Crystal record: TiSiO4 (Pmn21)

This crystal was modelled from GeSiO4 (Pmn21; itself made from SiO2 by substitution) by replacing Ge by Ti.

PBE: plane-wave DFT (VASP), gave the structure
HSE06: hybrid DFT (VASP), at the PBE geometry
MACE-MPA-0: machine-learned potential, relaxed for itself
r2SCAN: meta-GGA DFT (VASP), at the PBE geometry

Computing times, on virtual CPUs of a shared server
Method | k-points | One run
PBE (VASP) | 9×3×6 | 2.6 min on 1 CPU
r2SCAN (VASP) | 9×3×6 | 6.2 min on 1 CPU
HSE06 (VASP) | 5×2×3 | 4.9 min on 6 CPUs
MACE-MPA-0 | n/a | under 1 s on 1 CPU
One run is the wall time to compute the 12-atom cell from scratch, at fixed geometry with those k-points, plus any analysis of its bands, orbitals and charges, which differs between methods.

The crystal is orthorhombic (Pmn21). Its primitive cell in POSCAR format:
TiSiO4
1.0
2.8284 0 0
0 8.9791 0
0 0 4.4191
O Si Ti
8 2 2
Direct
0.5 0.464 0.1971
0 0.536 0.6971
0.5 0.2593 0.7807
0 0.2034 0.3183
0.5 0.9781 0.1941
0 0.0219 0.6941
0.5 0.7966 0.8183
0 0.7407 0.2807
0.5 0.1134 0.5024
0 0.8866 0.0024
0 0.3604 0.0074
0.5 0.6396 0.5074

Ti has 6 O at 1.89 to 2.09 Å; Si has 6 O at 1.80 to 1.84 Å.

Property | Method and value
Band gap (eV) | PBE gives 1.64, HSE06 gives 3.17, r2SCAN gives 2.01
Formation energy (eV/atom) | PBE gives −2.783, MACE-MPA-0 gives −2.932
Volume per atom (Å³) | PBE gives 9.35, MACE-MPA-0 gives 9.31
Bulk modulus (GPa) | MACE-MPA-0 gives 237
Harmonic-mean electron mass (m_e) | PBE gives 1.190
Harmonic-mean hole mass (m_e) | PBE gives 1.75

In PBE the gap is direct; the valence edge is mainly O p; the conduction edge is mainly Ti d.

At 0 K, MACE-MPA-0 finds no imaginary vibration in a supercell of 48 atoms.